Relaxed structures: HfSe3

In HfSe3, one Se atom in 24 (site 2 of 3) was replaced by Ag or Pb. All runs used one cell of 32 atoms, in which the atoms and the lattice relaxed.

Ag substituting for Se (site 2 of 3) in HfSe3 (P21/m), 1 in 24, relaxed in r2SCAN+rVV10:
32
Lattice="-5.2936 7.4541 -0.0631 -5.2936 -7.4541 -0.0631 4.1896 0 9.4808" pbc="T T T"
Se -8.475 0.92 1.487
Se -3.175 0.94 1.543
Se -3.175 4.65 1.543
Se -5.69 -2.793 1.551
Se -3.181 -2.784 1.55
Se -5.703 0.919 1.554
Se -0.396 0.929 1.614
Se -5.703 4.671 1.554
Hf -4.448 -4.659 3.084
Hf -4.459 -0.95 3.109
Hf -4.481 2.795 3.106
Hf -4.459 6.54 3.109
Se -7.12 -0.998 4.083
Se -1.827 -0.866 4.146
Se -1.839 -4.659 4.154
Se -1.832 2.795 4.199
Se -4.478 -2.824 5.131
Se -4.501 0.941 5.115
Se -4.501 4.649 5.115
Se 0.816 0.96 5.194
Hf -7.148 0.86 5.993
Hf -1.854 -2.724 6.056
Hf -1.88 0.936 6.157
Hf -1.88 4.655 6.157
Se -5.966 -0.926 7.657
Se -0.672 -0.938 7.72
Se -0.692 2.795 7.718
Se -1.428 -4.659 7.791
Se -3.027 -1 7.79
Se -3.07 2.795 7.798
Se 2.266 -0.863 7.853
Ag 1.612 2.795 9.039

Ag substituting for Se (site 2 of 3) in HfSe3 (P21/m), 1 in 24, relaxed in rVV10:
32
Lattice="-5.3858 7.5484 -0.1074 -5.3858 -7.5484 -0.1074 4.3405 0 9.5979" pbc="T T T"
Se -8.561 0.932 1.409
Se -5.73 -2.829 1.504
Se -3.175 -2.819 1.517
Se -5.744 0.929 1.514
Se -3.171 0.959 1.51
Se -5.744 4.732 1.514
Se -3.171 4.702 1.51
Se -0.344 0.941 1.612
Hf -4.477 -4.718 3.063
Hf -4.486 -0.964 3.09
Hf -4.515 2.831 3.095
Hf -4.486 6.626 3.09
Se -7.201 -1.009 4.061
Se -1.839 -4.718 4.183
Se -1.815 -0.879 4.168
Se -1.827 2.831 4.221
Se -4.549 0.947 5.13
Se -4.549 4.714 5.13
Se -4.525 -2.863 5.152
Se 0.861 0.976 5.259
Hf -7.25 0.864 6.008
Hf -1.865 -2.751 6.116
Hf -1.896 0.948 6.217
Hf -1.896 4.714 6.217
Se -6.053 -0.948 7.698
Se -1.32 -4.718 7.849
Se -3.096 -1.015 7.845
Se -0.667 -0.94 7.806
Se -0.687 2.831 7.791
Se -3.131 2.831 7.865
Se 2.29 -0.872 7.952
Ag 1.718 2.831 9.034

Pb substituting for Se (site 2 of 3) in HfSe3 (P21/m), 1 in 24, relaxed in r2SCAN+rVV10:
32
Lattice="-5.3064 7.4338 0.1409 -5.3064 -7.4338 0.1409 3.8324 0 9.5535" pbc="T T T"
Se -0.733 0.929 1.734
Se -3.469 -2.776 1.791
Se -3.505 0.916 1.803
Se -3.505 4.659 1.803
Se -6.04 -2.787 1.875
Se -8.775 0.917 1.932
Se -6.053 0.906 1.871
Se -6.053 4.67 1.871
Hf 0.603 -0.93 3.253
Hf -4.679 -4.646 3.366
Hf -4.704 -0.928 3.394
Hf -4.751 2.788 3.368
Se -2.049 -4.646 4.347
Se -2.024 -0.84 4.32
Se -2.048 2.788 4.41
Se -7.33 -1.018 4.461
Se 0.648 0.975 5.27
Se -4.658 -2.833 5.411
Se -4.677 0.927 5.377
Se -4.677 4.648 5.377
Hf -1.982 -2.662 6.216
Hf -7.288 0.804 6.357
Hf -2.049 0.924 6.381
Hf -2.049 4.651 6.381
Se -1.195 -4.646 7.83
Se 2.062 -0.8 7.832
Se -0.718 -0.914 7.874
Se -0.859 2.788 7.918
Se -3.244 -1.058 7.973
Se -6.025 -0.944 8.015
Se -3.234 2.788 8.045
Pb -3.426 -4.646 9.512

Pb substituting for Se (site 2 of 3) in HfSe3 (P21/m), 1 in 24, relaxed in rVV10:
32
Lattice="-5.4088 7.5248 0.1462 -5.4088 -7.5248 0.1462 3.8983 0 9.6058" pbc="T T T"
Se -0.752 0.94 1.726
Se -3.543 -2.808 1.773
Se -3.579 0.928 1.788
Se -3.579 4.716 1.788
Se -6.161 -2.821 1.872
Se -8.952 0.927 1.919
Se -6.172 0.915 1.863
Se -6.172 4.728 1.863
Hf 0.614 -0.942 3.261
Hf -4.769 -4.703 3.375
Hf -4.795 -0.939 3.407
Hf -4.847 2.822 3.378
Se -2.063 -0.848 4.345
Se -2.095 -4.703 4.373
Se -2.092 2.822 4.438
Se -7.471 -1.034 4.491
Se 0.659 0.991 5.314
Se -4.771 0.934 5.42
Se -4.771 4.709 5.42
Se -4.749 -2.873 5.46
Hf -2.025 -2.687 6.27
Hf -7.434 0.806 6.416
Hf -2.106 0.939 6.446
Hf -2.106 4.705 6.446
Se -1.155 -4.703 7.877
Se 2.089 -0.794 7.915
Se -0.738 -0.918 7.953
Se -0.889 2.822 7.991
Se -3.32 -1.087 8.062
Se -6.147 -0.963 8.099
Se -3.332 2.822 8.129
Pb -3.488 -4.703 9.494
